Computed properties of Ag3NO3S (Pmn21)

This crystal was built from Li3NO3S (Pmn21) by replacing Li by Ag.

How was it computed?
Structure relaxed by PBEsol in our DFT code. Also run on that structure: the hybrid r2SCANh (our DFT code). Relaxed separately: the machine-learned potential MACE-MPA-0.

Computing times, on virtual CPUs of a shared Intel Xeon (Granite Rapids) server
Method | k-points | One run
PBEsol (our DFT code) | 4×4×5 | 2.7 min on 1 CPU
r2SCANh (our DFT code) | 2×2×3 | 4.8 min on 2 CPUs
MACE-MPA-0 | n/a | under 1 s on 1 CPU
One run is the wall time to compute the 16-atom cell from scratch, at fixed geometry with those k-points, plus any analysis of its bands, orbitals and charges, which differs between methods.

An atom moved by 0.9 Å as the cell relaxed, so its bonds may not be those that it was built with. The cell's proportions changed by 25% as it relaxed. The formation energy's elemental references include the S8 molecule.

What does the calculation predict?
Method | Band gap (eV) | Formation energy (eV/atom) | Volume per atom (Å³) | Bulk modulus (GPa)
PBEsol | 1.09 | −0.356 | 14.50 | 37
r2SCANh | 2.08 | n/a | n/a | n/a
MACE-MPA-0 | n/a | −0.449 | 15.74 | 35

In PBEsol the gap is indirect; the valence edge is mainly Ag d, N p and O p. Local-orbital AM05 in the program SIESTA has no result, as it relaxes the crystal to another structure. r2SCAN in our DFT code has no result, as its relaxation didn't settle in 14 steps.

What is known of its stability?
At 0 K, PBEsol finds no imaginary vibration at the zone centre.

Where are the atoms?
data_Ag3NO3S
_symmetry_space_group_name_H-M 'Pmn21'
_symmetry_Int_Tables_number 31
_cell_length_a 7.982
_cell_length_b 5.572
_cell_length_c 5.217
_cell_angle_alpha 90
_cell_angle_beta 90
_cell_angle_gamma 90
loop_
_atom_site_label
_atom_site_fract_x
_atom_site_fract_y
_atom_site_fract_z
Ag1 0 0.9384 0.5036
Ag2 0.3114 0.2064 0.4143
N1 0 0.9902 0.0968
O1 0 0.3206 0.7526
O2 0.1522 0.3886 0.1501
S1 0 0.2715 0.0316